Relaxed structures from a DFT study of interstitial Cu in HfO2 (Pca21)

They can include metastable forms and reference structures, such as a clean host or a free molecule. Learned potentials proposed many of the starting structures, and made any amorphous part.

A periodic cell (CuHf64O128, charge +1), relaxed in r2SCAN:
193
Lattice="0 10.0601 10.1175 0 10.0601 -10.1175 -10.4923 10.0601 0" pbc="T T T"
O -1.215 10.231 -8.888
O -3.838 14.902 -8.847
O -6.461 15.296 -8.848
O -9.081 19.981 -8.842
O -1.925 12.922 -8.26
O -7.176 17.963 -8.292
Hf -0.177 8.83 -7.566
Hf -2.997 11.229 -7.583
Hf -5.442 13.95 -7.573
Hf -8.044 16.268 -7.578
Cu -0.511 11.584 -7.347
O -1.485 10.217 -6.351
O -4.042 14.914 -6.319
O -6.665 15.286 -6.32
O -9.281 19.91 -6.277
O -0.715 7.878 -5.773
O -3.365 12.246 -5.781
O -5.964 12.925 -5.779
O -8.58 17.263 -5.772
O -3.338 17.273 -5.777
O -5.955 17.949 -5.771
O -8.554 22.3 -5.762
O -0.678 12.94 -5.721
Hf -7.704 13.92 -5.05
Hf -2.453 13.919 -5.053
Hf -2.462 8.876 -5.03
Hf -5.111 11.25 -5.023
Hf -10.321 16.257 -5.046
Hf -5.076 16.267 -5.045
Hf -7.689 18.938 -5.045
Hf -10.244 21.302 -4.917
O -1.208 5.221 -3.788
O -3.829 9.885 -3.792
O -6.459 10.244 -3.78
O -1.192 10.239 -3.788
O -9.081 14.905 -3.788
O -3.83 14.901 -3.792
O -6.457 15.281 -3.789
O -1.218 15.287 -3.796
O -3.828 19.939 -3.792
O -9.043 19.952 -3.752
O -6.441 20.307 -3.781
O -9.078 24.969 -3.789
O -7.159 12.912 -3.259
O -1.911 12.911 -3.254
O -1.919 7.887 -3.243
O -4.546 12.239 -3.233
O -9.786 17.273 -3.244
O -4.54 17.262 -3.247
O -7.161 17.944 -3.242
O -1.921 17.948 -3.25
O -9.757 22.312 -3.192
O -7.155 22.984 -3.246
Hf -0.177 3.858 -2.519
Hf -2.798 6.203 -2.517
Hf -5.424 8.883 -2.509
Hf -0.172 8.883 -2.502
Hf -8.038 11.236 -2.535
Hf -2.801 11.241 -2.513
Hf -5.424 13.925 -2.517
Hf -0.186 13.943 -2.516
Hf -8.042 16.263 -2.523
Hf -2.804 16.268 -2.522
Hf -5.412 18.937 -2.524
Hf -8.007 21.312 -2.483
O -1.419 5.217 -1.261
O -4.046 9.88 -1.259
O -6.668 10.251 -1.254
O -1.422 10.254 -1.262
O -9.291 14.908 -1.255
O -4.046 14.909 -1.262
O -6.674 15.277 -1.257
O -1.418 15.28 -1.267
O -4.036 19.934 -1.27
O -6.653 20.305 -1.255
O -9.288 24.967 -1.261
O -9.285 19.943 -1.249
O -8.578 12.239 -0.751
O -0.721 2.853 -0.715
O -3.334 7.209 -0.713
O -5.958 7.892 -0.706
O -0.717 7.899 -0.715
O -3.336 12.24 -0.716
O -5.963 12.924 -0.714
O -0.711 12.925 -0.718
O -8.586 17.279 -0.725
O -3.336 17.267 -0.716
O -0.714 17.947 -0.725
O -5.962 17.952 -0.711
O -8.566 22.293 -0.686
O -3.338 22.287 -0.699
O -5.966 22.974 -0.728
O -8.577 27.327 -0.708
Hf -10.304 11.221 -0.066
Hf -2.459 3.851 0.005
Hf -5.074 6.207 0.003
Hf -7.699 8.888 0.017
Hf -2.463 8.9 0.012
Hf -5.08 11.243 0.011
Hf -7.7 13.913 0.013
Hf -2.456 13.919 0.011
Hf -10.315 16.293 -0.012
Hf -5.082 16.27 0.008
Hf -2.45 18.944 -0.003
Hf -7.711 18.959 0.01
Hf -10.329 21.305 0.012
Hf -5.104 21.284 -0.024
Hf -7.703 23.986 0.016
Hf -10.324 26.325 0
O -1.226 5.26 1.25
O -3.841 9.88 1.269
O -6.455 10.257 1.278
O -1.217 10.258 1.265
O -3.836 14.908 1.267
O -9.075 14.953 1.268
O -6.46 15.284 1.27
O -1.212 15.285 1.264
O -9.091 19.938 1.273
O -3.885 19.908 1.254
O -6.477 20.324 1.268
O -9.084 24.972 1.267
O -9.688 12.383 1.703
O -4.553 7.209 1.813
O -1.932 7.904 1.821
O -4.54 12.242 1.813
O -7.146 12.919 1.815
O -1.923 12.925 1.814
O -9.799 17.271 1.82
O -4.555 17.26 1.822
O -1.923 17.942 1.805
O -7.18 17.961 1.808
O -9.798 22.299 1.819
O -4.596 22.311 1.787
O -7.181 23.002 1.826
O -9.783 27.325 1.804
Hf -0.149 4.048 2.519
Hf -2.823 6.231 2.536
Hf -5.42 8.894 2.543
Hf -0.181 8.899 2.538
Hf -2.802 11.243 2.538
Hf -5.414 13.924 2.538
Hf -0.179 13.924 2.537
Hf -8.029 16.292 2.546
Hf -2.806 16.263 2.537
Hf -5.454 18.936 2.534
Hf -8.053 21.306 2.54
Hf -8.004 11.237 2.552
O -1.411 5.241 3.786
O -4.044 9.881 3.798
O -6.658 10.253 3.804
O -1.424 10.257 3.794
O -9.279 14.938 3.804
O -4.041 14.914 3.801
O -6.662 15.285 3.8
O -1.421 15.285 3.797
O -9.3 19.945 3.797
O -4.102 19.952 3.801
O -6.69 20.312 3.805
O -9.288 24.968 3.797
O -3.331 12.241 4.347
O -5.947 12.926 4.347
O -0.712 12.927 4.345
O -8.582 17.28 4.347
O -3.341 17.282 4.34
O -5.971 17.944 4.338
O -0.709 7.901 4.353
O -8.585 22.301 4.35
Hf -2.456 8.898 5.061
Hf -5.072 11.242 5.073
Hf -7.682 13.929 5.076
Hf -2.453 13.923 5.068
Hf -10.321 16.297 5.091
Hf -5.077 16.273 5.069
Hf -7.709 18.956 5.072
Hf -10.329 21.303 5.066
O -1.216 10.253 6.319
O -3.833 14.911 6.329
O -6.452 15.285 6.329
O -9.086 19.936 6.324
O -4.54 12.238 6.881
O -1.922 12.923 6.875
O -9.787 17.265 6.882
O -4.54 17.272 6.875
O -7.167 17.949 6.878
O -9.793 22.292 6.88
Hf -0.185 8.888 7.582
Hf -2.797 11.24 7.592
Hf -5.416 13.925 7.597
Hf -8.037 16.269 7.605
O -1.408 10.251 8.838
O -9.281 19.921 8.845
O -4.036 14.9 8.86
O -6.658 15.283 8.859

A periodic cell (CuHf64O128, charge +3), relaxed in r2SCAN:
193
Lattice="0 10.0601 10.1175 0 10.0601 -10.1175 -10.4923 10.0601 0" pbc="T T T"
O -3.831 14.929 -8.858
O -1.219 10.235 -8.828
O -6.45 15.302 -8.846
O -9.051 19.954 -8.817
O -1.928 12.917 -8.307
O -7.146 17.968 -8.291
Hf -0.197 8.862 -7.559
Hf -2.813 11.242 -7.556
Hf -5.42 13.922 -7.575
Hf -8.039 16.247 -7.567
O -1.44 10.24 -6.3
O -4.034 14.908 -6.321
O -6.658 15.279 -6.316
O -9.34 19.938 -6.27
O -0.722 7.869 -5.783
O -3.343 12.23 -5.751
O -5.951 12.919 -5.763
O -0.727 12.92 -5.772
O -8.576 17.268 -5.774
O -3.331 17.274 -5.776
O -5.941 17.939 -5.777
O -8.625 22.315 -5.713
Hf -10.32 16.258 -5.052
Hf -2.464 8.871 -5.049
Hf -5.077 11.239 -5.033
Hf -7.689 13.918 -5.046
Hf -2.456 13.921 -5.048
Hf -5.068 16.255 -5.043
Hf -7.704 18.926 -5.008
Hf -10.38 21.311 -4.995
O -1.205 5.227 -3.785
O -3.839 9.857 -3.793
O -1.224 10.236 -3.774
O -9.083 14.905 -3.791
O -3.839 14.896 -3.786
O -6.455 15.276 -3.793
O -1.22 15.279 -3.783
O -9.08 19.94 -3.773
O -3.831 19.942 -3.785
O -6.447 20.311 -3.786
O -9.085 24.958 -3.792
O -6.463 10.25 -3.712
O -1.897 12.905 -3.261
O -9.775 17.279 -3.256
O -7.149 22.978 -3.268
O -1.912 7.886 -3.238
O -4.526 12.226 -3.218
O -7.152 12.921 -3.228
O -4.532 17.267 -3.241
O -7.146 17.956 -3.24
O -1.914 17.954 -3.229
O -9.795 22.289 -3.211
Hf -8.093 11.231 -2.638
Hf -2.757 11.214 -2.566
Hf -8.047 16.294 -2.554
Hf -0.18 3.872 -2.529
Hf -2.775 6.201 -2.517
Hf -5.383 8.829 -2.528
Hf -0.159 8.893 -2.508
Hf -5.394 13.92 -2.528
Hf -0.166 13.918 -2.509
Hf -2.797 16.264 -2.527
Hf -5.4 18.96 -2.507
Hf -8.033 21.301 -2.509
O -1.402 5.22 -1.257
O -4.024 9.883 -1.275
O -1.405 10.256 -1.253
O -9.266 14.927 -1.269
O -4.012 14.903 -1.254
O -1.393 15.308 -1.256
O -6.61 15.36 -1.288
O -4.035 19.949 -1.254
O -6.653 20.318 -1.253
O -9.268 24.967 -1.266
O -9.276 19.935 -1.248
O -6.803 10.381 -1.144
O -3.221 12.273 -0.753
O -0.67 2.858 -0.712
O -3.341 7.228 -0.729
O -5.965 7.948 -0.706
O -0.696 7.89 -0.713
O -8.574 12.357 -0.735
O -5.908 12.95 -0.671
O -0.672 12.952 -0.691
O -8.56 17.258 -0.709
O -3.318 17.268 -0.714
O -5.931 17.973 -0.692
O -0.695 17.967 -0.691
O -8.557 22.3 -0.707
O -3.324 22.312 -0.718
O -5.944 22.994 -0.715
O -8.589 27.305 -0.739
Hf -2.452 3.865 0.019
Hf -5.064 6.21 0.007
Hf -2.414 8.873 0.02
Hf -4.771 11.308 0.01
Hf -2.399 13.976 0.022
Hf -7.697 14.171 -0.044
Hf -10.326 16.288 0.027
Hf -5.032 16.302 0.009
Hf -7.689 18.957 0.016
Hf -2.464 18.953 0.015
Hf -10.3 21.308 0.02
Hf -5.074 21.306 0.02
Hf -7.689 23.984 0.013
Hf -10.328 26.317 0.004
Hf -7.75 8.754 0.061
Hf -10.408 11.216 0.052
Cu -7.302 11.504 0.231
O -1.2 5.218 1.274
O -3.764 9.918 1.277
O -6.391 10.319 1.258
O -1.175 10.254 1.286
O -9.06 14.931 1.277
O -3.808 14.925 1.278
O -6.448 15.239 1.272
O -1.192 15.294 1.279
O -9.058 19.941 1.278
O -3.831 19.94 1.278
O -6.448 20.317 1.289
O -9.075 24.975 1.268
O -7.279 12.768 1.608
O -4.528 7.234 1.808
O -1.901 7.882 1.808
O -4.476 12.282 1.805
O -1.895 12.927 1.814
O -9.782 17.273 1.823
O -4.537 17.266 1.827
O -7.155 17.944 1.826
O -1.916 17.946 1.822
O -9.769 22.296 1.835
O -4.539 22.305 1.821
O -7.161 22.993 1.824
O -9.75 27.357 1.787
O -9.835 12.214 1.861
Hf -2.786 6.21 2.545
Hf -0.157 8.895 2.545
Hf -5.357 13.946 2.543
Hf -0.159 13.912 2.543
Hf -5.415 18.956 2.545
Hf -0.189 3.857 2.553
Hf -5.39 8.864 2.589
Hf -2.737 11.254 2.584
Hf -8.05 16.299 2.574
Hf -2.781 16.276 2.552
Hf -8.029 21.301 2.552
Hf -8.158 11.204 2.744
O -1.418 5.221 3.803
O -4.045 9.892 3.804
O -6.692 10.203 3.807
O -1.408 10.243 3.823
O -9.285 14.902 3.804
O -4.045 14.887 3.794
O -6.649 15.264 3.784
O -1.414 15.271 3.806
O -9.278 19.932 3.801
O -4.052 19.935 3.809
O -6.66 20.307 3.838
O -9.276 24.968 3.796
O -6.021 12.857 4.215
O -0.713 12.907 4.34
O -3.337 17.25 4.349
O -0.705 7.887 4.353
O -3.341 12.249 4.356
O -8.576 17.258 4.364
O -5.958 17.941 4.357
O -8.573 22.283 4.381
Hf -2.446 8.877 5.092
Hf -5.076 11.239 5.079
Hf -7.693 13.946 5.082
Hf -2.441 13.917 5.083
Hf -10.34 16.265 5.08
Hf -5.075 16.261 5.058
Hf -7.692 18.933 5.074
Hf -10.335 21.284 5.056
O -1.206 10.257 6.349
O -3.827 14.92 6.323
O -6.456 15.276 6.316
O -9.095 19.915 6.312
O -4.535 12.254 6.853
O -1.907 12.93 6.884
O -9.785 17.265 6.885
O -4.538 17.264 6.865
O -7.153 17.951 6.897
O -9.787 22.303 6.876
Hf -0.179 8.886 7.618
Hf -2.797 11.243 7.6
Hf -5.41 13.923 7.609
Hf -8.045 16.246 7.576
O -1.437 10.259 8.882
O -4.029 14.919 8.857
O -6.648 15.306 8.855
O -9.317 20.006 8.868

A periodic cell (CuHf64O128, charge -1), relaxed in r2SCAN:
193
Lattice="0 10.0601 10.1175 0 10.0601 -10.1175 -10.4923 10.0601 0" pbc="T T T"
O -1.198 10.264 -8.908
O -3.81 14.885 -8.855
O -6.443 15.282 -8.858
O -1.851 12.874 -8.258
O -7.164 17.947 -8.314
Cu -0.288 11.594 -7.687
Hf -5.416 13.93 -7.595
Hf -8.038 16.27 -7.579
Hf -0.163 8.89 -7.55
Hf -2.898 11.2 -7.55
O -1.538 10.109 -6.312
O -4.025 14.904 -6.329
O -6.642 15.269 -6.333
O -9.177 19.726 -6.263
O -0.705 7.843 -5.766
O -3.321 12.231 -5.762
O -5.946 12.914 -5.813
O -3.326 17.257 -5.785
O -5.94 17.936 -5.791
O -8.531 17.185 -5.738
O -8.495 22.256 -5.673
O -0.675 13.077 -5.572
Hf -7.692 13.916 -5.072
Hf -10.303 21.3 -5.129
Hf -2.48 8.838 -5.008
Hf -5.089 11.256 -5.041
Hf -2.445 13.938 -5.034
Hf -10.3 16.253 -5.05
Hf -5.071 16.255 -5.05
Hf -7.674 18.922 -5.049
O -1.204 5.209 -3.803
O -3.84 9.876 -3.792
O -6.443 10.214 -3.83
O -1.213 10.254 -3.813
O -9.065 14.875 -3.778
O -3.845 14.911 -3.782
O -6.456 15.269 -3.787
O -1.226 15.314 -3.785
O -9.077 19.933 -3.789
O -3.827 19.937 -3.803
O -6.451 20.296 -3.804
O -9.069 24.972 -3.787
O -7.129 12.878 -3.329
O -4.54 17.271 -3.259
O -1.932 17.945 -3.258
O -1.907 7.877 -3.224
O -4.556 12.228 -3.229
O -1.956 12.95 -3.197
O -9.787 17.254 -3.243
O -7.159 17.929 -3.217
O -9.779 22.304 -3.225
O -7.15 22.99 -3.217
Hf -0.166 3.843 -2.551
Hf -0.158 8.904 -2.55
Hf -8.014 11.195 -2.638
Hf -2.788 6.185 -2.524
Hf -5.409 8.875 -2.532
Hf -2.791 11.238 -2.532
Hf -5.46 13.909 -2.486
Hf -0.179 13.913 -2.543
Hf -8.041 16.242 -2.498
Hf -2.808 16.262 -2.518
Hf -5.421 18.94 -2.525
Hf -8.06 21.302 -2.544
O -1.428 5.204 -1.268
O -4.029 9.861 -1.271
O -6.652 10.234 -1.309
O -1.409 10.256 -1.278
O -4.062 14.902 -1.26
O -1.427 15.281 -1.262
O -9.282 19.94 -1.274
O -4.032 19.929 -1.271
O -6.656 20.314 -1.278
O -9.293 24.962 -1.266
O -9.337 14.892 -1.234
O -6.712 15.237 -1.239
O -8.546 12.218 -0.967
O -0.769 2.802 -0.836
O -3.325 7.198 -0.724
O -5.946 7.872 -0.735
O -0.701 7.903 -0.721
O -3.332 12.231 -0.719
O -5.989 12.899 -0.679
O -0.699 12.925 -0.718
O -8.581 17.28 -0.726
O -3.339 17.263 -0.717
O -5.952 17.941 -0.716
O -0.704 17.938 -0.746
O -8.565 22.291 -0.712
O -3.33 22.288 -0.715
O -5.943 22.98 -0.708
O -8.564 27.316 -0.71
Hf -10.241 11.235 -0.188
Hf -2.424 3.843 -0.003
Hf -5.064 6.202 0.001
Hf -7.682 8.897 -0.006
Hf -2.442 8.889 -0.012
Hf -5.077 11.224 -0.004
Hf -2.449 13.912 -0.006
Hf -5.106 16.238 0.012
Hf -10.31 16.292 0.013
Hf -2.438 18.931 -0.012
Hf -7.699 18.962 -0.021
Hf -10.317 21.301 -0.008
Hf -5.075 21.288 -0.018
Hf -7.698 23.977 0.001
Hf -10.314 26.329 0.002
Hf -7.818 13.787 0.124
O -9.084 9.931 1.207
O -6.437 10.217 1.224
O -1.206 10.252 1.247
O -9.503 12.663 1.207
O -9.072 19.945 1.242
O -6.452 20.321 1.25
O -1.193 5.199 1.25
O -3.821 9.865 1.258
O -3.817 14.901 1.259
O -9.025 15.064 1.292
O -6.436 15.251 1.288
O -1.198 15.278 1.257
O -3.846 19.906 1.262
O -9.068 24.97 1.263
O -4.541 7.199 1.801
O -1.917 7.884 1.801
O -4.532 12.225 1.802
O -1.915 12.916 1.797
O -9.785 17.305 1.829
O -4.547 17.252 1.812
O -1.904 17.94 1.781
O -7.16 17.968 1.786
O -9.785 22.297 1.801
O -4.537 22.297 1.8
O -7.159 22.987 1.805
O -9.772 27.336 1.813
O -7.127 12.897 1.91
Hf -2.8 6.213 2.524
Hf -5.424 8.9 2.519
Hf -0.176 8.9 2.525
Hf -2.797 11.235 2.517
Hf -5.399 13.903 2.542
Hf -0.171 13.92 2.521
Hf -2.786 16.264 2.516
Hf -5.425 18.943 2.516
Hf -8.039 21.298 2.516
Hf -0.11 3.967 2.59
Hf -8.147 11.247 2.606
Hf -7.992 16.306 2.552
O -1.385 5.275 3.78
O -4.034 9.865 3.784
O -1.425 10.248 3.774
O -6.642 10.258 3.77
O -9.227 14.91 3.82
O -4.02 14.899 3.79
O -6.634 15.286 3.81
O -1.411 15.271 3.778
O -9.287 19.939 3.756
O -4.107 19.949 3.8
O -6.682 20.302 3.776
O -9.28 24.938 3.789
O -3.328 12.227 4.324
O -0.711 12.912 4.311
O -8.581 17.269 4.349
O -3.339 17.256 4.317
O -5.961 17.925 4.311
O -8.569 22.289 4.325
O -0.696 7.908 4.359
O -5.911 12.944 4.388
Hf -2.459 8.889 5.049
Hf -2.449 13.913 5.04
Hf -7.692 18.937 5.036
Hf -10.33 21.29 5.025
Hf -5.077 11.225 5.051
Hf -7.663 13.923 5.094
Hf -5.068 16.25 5.051
Hf -10.318 16.275 5.077
O -1.214 10.245 6.291
O -3.826 14.896 6.318
O -6.44 15.279 6.335
O -9.093 19.903 6.26
O -1.924 12.908 6.823
O -4.522 17.265 6.849
O -9.796 22.273 6.808
O -4.541 12.223 6.878
O -9.786 17.252 6.876
O -7.16 17.939 6.856
Hf -0.19 8.87 7.548
Hf -2.79 11.24 7.579
Hf -5.407 13.907 7.597
Hf -8.036 16.265 7.603
O -1.404 10.223 8.805
O -9.249 19.883 8.773
O -4.029 14.894 8.855
O -6.656 15.273 8.854

A periodic cell (CuHf64O128, charge -3), relaxed in r2SCAN:
193
Lattice="0 10.0601 10.1175 0 10.0601 -10.1175 -10.4923 10.0601 0" pbc="T T T"
O -6.359 15.179 -8.903
O -1.25 10.259 -8.849
O -3.836 14.772 -8.801
O -9.161 19.937 -8.843
O -1.906 12.876 -8.349
O -7.245 18.128 -8.067
Hf -8.047 16.271 -7.668
Hf -0.214 8.903 -7.577
Hf -2.82 11.228 -7.598
Hf -5.405 13.899 -7.586
O -6.647 15.288 -6.365
O -1.434 10.246 -6.323
O -4.028 14.896 -6.321
O -9.302 19.939 -6.324
O -0.71 7.892 -5.791
O -3.341 12.226 -5.804
O -5.961 12.903 -5.762
O -0.717 12.907 -5.799
O -8.583 22.282 -5.79
O -8.576 17.262 -5.744
O -3.298 17.26 -5.697
O -5.931 18.014 -5.667
Hf -2.471 8.866 -5.079
Hf -7.698 13.932 -5.094
Hf -2.475 13.923 -5.094
Hf -10.306 16.274 -5.09
Hf -5.056 16.284 -5.089
Hf -7.706 18.944 -5.063
Hf -10.335 21.295 -5.052
Hf -5.081 11.214 -5.036
O -1.216 5.203 -3.853
O -1.231 15.266 -3.866
O -9.119 24.905 -3.882
O -3.793 9.855 -3.782
O -6.386 10.183 -3.776
O -1.203 10.234 -3.808
O -9.083 14.905 -3.819
O -3.85 14.892 -3.81
O -6.467 15.29 -3.829
O -9.08 19.936 -3.796
O -3.811 19.934 -3.787
O -6.448 20.31 -3.79
O -1.887 7.848 -3.339
O -4.547 12.242 -3.272
O -7.175 12.915 -3.271
O -1.938 12.896 -3.286
O -9.803 22.288 -3.256
O -7.157 22.946 -3.312
O -9.809 17.256 -3.246
O -4.566 17.255 -3.236
O -1.903 17.939 -3.194
O -7.199 17.967 -3.226
Hf -0.181 3.869 -2.574
Hf -2.825 6.201 -2.644
Hf -5.435 13.919 -2.57
Hf -0.222 13.921 -2.558
Hf -8.059 16.271 -2.555
Hf -5.351 8.775 -2.456
Hf -0.211 8.888 -2.533
Hf -8.036 11.232 -2.5
Hf -2.812 11.222 -2.494
Hf -2.811 16.254 -2.548
Hf -5.432 18.942 -2.541
Hf -8.058 21.303 -2.535
O -1.435 5.259 -1.323
O -4.144 9.996 -1.29
O -6.73 10.175 -1.262
O -1.453 10.197 -1.275
O -9.301 14.901 -1.301
O -4.086 14.902 -1.288
O -1.486 15.215 -1.345
O -6.686 15.281 -1.301
O -9.319 19.919 -1.268
O -4.075 19.94 -1.27
O -6.693 20.309 -1.275
O -9.358 25.014 -1.328
O -3.562 7.525 -1.192
O -1.463 20.285 -1.24
O -0.728 2.886 -0.769
O -5.979 12.905 -0.76
O -0.727 12.888 -0.75
O -5.969 22.963 -0.756
O -0.753 7.848 -0.71
O -8.59 12.273 -0.706
O -3.349 12.261 -0.716
O -8.598 17.262 -0.735
O -3.361 17.256 -0.739
O -5.974 17.948 -0.738
O -8.61 22.292 -0.741
O -3.34 22.306 -0.725
O -6.002 7.849 -0.587
O -0.778 17.917 -0.628
Cu -7.379 26.593 -0.084
Hf -2.452 3.889 -0.024
Hf -5.115 11.242 -0.004
Hf -10.389 11.283 0.008
Hf -7.705 13.927 -0.023
Hf -2.453 13.932 -0.023
Hf -10.324 16.239 -0.024
Hf -5.092 16.265 -0.032
Hf -7.716 18.948 -0.021
Hf -2.486 18.931 0.002
Hf -10.36 21.275 -0.004
Hf -5.093 21.302 -0.009
Hf -7.731 23.97 0.01
Hf -4.663 6.321 0.143
Hf -2.465 8.721 0.108
Hf -7.792 8.912 0.066
Hf -10.141 26.372 0.055
O -1.172 5.17 1.223
O -9.072 14.907 1.219
O -3.847 14.891 1.224
O -6.451 15.269 1.221
O -1.215 15.294 1.207
O -6.473 20.296 1.245
O -3.889 9.816 1.257
O -1.238 10.249 1.258
O -6.52 10.307 1.259
O -9.087 19.911 1.259
O -3.86 19.917 1.261
O -9.183 24.776 1.31
O -9.782 12.237 1.805
O -4.542 12.207 1.805
O -7.175 12.926 1.804
O -1.935 12.908 1.805
O -9.812 17.253 1.795
O -4.551 17.253 1.776
O -7.169 17.937 1.757
O -1.958 17.973 1.837
O -9.829 22.221 1.828
O -4.563 22.248 1.807
O -7.169 22.935 1.803
O -9.844 27.308 1.892
O -1.906 7.985 1.966
O -4.668 7.156 2.07
Hf -0.184 3.84 2.512
Hf -2.806 6.24 2.466
Hf -0.152 8.909 2.548
Hf -8.057 11.23 2.524
Hf -2.801 11.197 2.517
Hf -5.416 13.902 2.49
Hf -0.194 13.898 2.513
Hf -2.783 16.247 2.48
Hf -8.043 16.267 2.486
Hf -5.429 18.942 2.502
Hf -8.061 21.288 2.538
Hf -5.464 8.934 2.59
O -1.408 5.19 3.726
O -9.262 14.872 3.721
O -4.026 14.877 3.739
O -6.661 15.254 3.717
O -4.027 9.886 3.81
O -6.66 10.298 3.816
O -1.4 10.268 3.809
O -1.414 15.265 3.75
O -9.276 19.924 3.826
O -4.058 19.913 3.794
O -6.667 20.296 3.793
O -9.282 24.971 3.779
O -5.967 17.913 4.249
O -0.693 7.892 4.323
O -3.325 12.227 4.322
O -5.936 12.913 4.307
O -8.557 17.243 4.278
O -3.32 17.24 4.279
O -8.578 22.3 4.328
O -0.696 12.908 4.362
Hf -10.355 16.229 4.938
Hf -7.683 13.899 5.004
Hf -2.443 13.896 5.025
Hf -5.09 16.24 4.965
Hf -2.401 8.876 5.099
Hf -5.063 11.243 5.078
Hf -7.672 18.924 5.072
Hf -10.316 21.276 5.101
O -6.462 15.243 6.221
O -3.849 14.868 6.281
O -1.155 10.219 6.358
O -9.006 19.927 6.353
O -9.838 17.238 6.627
O -4.556 17.246 6.672
O -1.923 12.906 6.848
O -7.104 17.874 6.797
O -4.543 12.236 6.873
O -9.78 22.313 6.86
Hf -8.139 16.252 7.418
Hf -2.778 11.217 7.598
Hf -5.452 13.928 7.579
Hf -0.072 8.744 7.718
O -6.824 15.161 8.669
O -4.008 14.96 8.848
O -8.939 17.704 8.81
O -9.38 20.106 8.864
